Relaxed structures: Li2VAlO4

One point defect at a time was put into Li2VAlO4: Li-on-Al antisite; V vacancy; H interstitial. The perfect cell has 32 atoms. Its lattice was held, and the atoms relaxed.

A neutral Li-on-Al antisite in Li2VAlO4 (P2/m), 32-atom cell, spin-polarized, relaxed in PBE (VASP):
32
Lattice="3.3532 0 4.7927 -5.0878 5.6876 0.0401 -5.0878 -5.6876 0.0401" pbc="T T T"
Li -0.055 0.004 0.038
Li -5.144 -2.848 0.078
O -4.17 -4.266 1.292
O -1.759 -0.104 1.336
O -4.326 1.421 1.278
O -1.758 2.947 1.335
O -1.691 -2.874 1.401
O -4.314 -1.41 1.391
O -6.778 0.031 1.44
O -4.315 4.252 1.392
Al -5.955 -1.418 2.448
Al -0.868 -1.427 2.41
V -3.354 0.076 2.391
V 1.621 0.074 2.428
Al -5.955 1.422 2.449
Li -0.867 1.422 2.409
V -3.355 2.769 2.389
V -3.468 -2.92 2.467
O -5.063 -2.74 3.522
O -2.509 -1.434 3.467
O 0.023 -0.104 3.483
O -5.131 0.03 3.457
O -5.132 2.813 3.458
O -2.508 4.279 3.466
O -2.497 -4.266 3.58
O -2.653 1.422 3.566
Li 0.807 -1.477 4.806
Li -4.277 -1.367 4.845
Li -1.679 0.004 4.78
Li -4.279 1.422 4.845
Li 0.809 1.422 4.805
Li -1.679 2.839 4.78

A neutral V vacancy in Li2VAlO4 (P2/m), 32-atom cell, spin-polarized, relaxed in PBE (VASP):
{"group": "C2/m", "cell": {"a": 10.176, "b": 11.375, "c": 5.849, "beta": 124.53}, "sites": [["Al", "8j", 0.2466, 0.1214, 0.5003], ["Li", "2a", 0, 0, 0], ["Li", "2b", 0, 0.5, 0], ["Li", "4g", 0, 0.2566, 0], ["Li", "8j", 0.2381, 0.114, 0.9716], ["O", "4i", 0.2376, 0.5, 0.273], ["O", "4i", 0.2467, 0.5, 0.7271], ["O", "8j", 0.0125, 0.3758, 0.2891], ["O", "8j", 0.0146, 0.1388, 0.2681], ["O", "8j", 0.2384, 0.2471, 0.7121], ["V", "2d", 0, 0.5, 0.5], ["V", "4h", 0, 0.2349, 0.5]]}

A neutral H interstitial in Li2VAlO4 (P2/m), 32-atom cell, spin-polarized, relaxed in PBE (VASP):
33
Lattice="3.3532 0 4.7927 -5.0878 5.6876 0.0401 -5.0878 -5.6876 0.0401" pbc="T T T"
O -1.656 -2.843 1.3
O -4.351 -1.422 1.292
O -1.656 -0.001 1.3
O -4.385 4.266 1.27
O -4.337 -4.247 1.354
O -6.736 -0.026 1.4
O -4.337 1.403 1.354
O -1.648 2.87 1.36
Al -0.877 -1.422 2.346
V -3.401 -2.805 2.412
Al -5.891 -1.422 2.399
V -3.401 -0.038 2.412
Al -5.963 1.42 2.426
Al -0.875 1.424 2.386
V -3.439 2.854 2.396
V -3.439 5.677 2.396
O -0.107 -0.007 3.432
O -2.486 -4.267 3.475
O -5.167 -2.835 3.488
O -2.463 -1.422 3.494
O -5.167 -0.009 3.488
O -2.486 1.423 3.475
O -5.195 2.851 3.472
O -2.459 4.266 3.563
H -2.516 4.266 4.549
Li -1.55 -5.458 4.807
Li -1.777 -2.834 4.793
Li -4.301 -1.422 4.846
Li 0.462 -1.422 4.789
Li -1.777 -0.009 4.793
Li 0.89 1.378 4.766
Li -4.198 1.466 4.806
Li -1.55 2.614 4.807
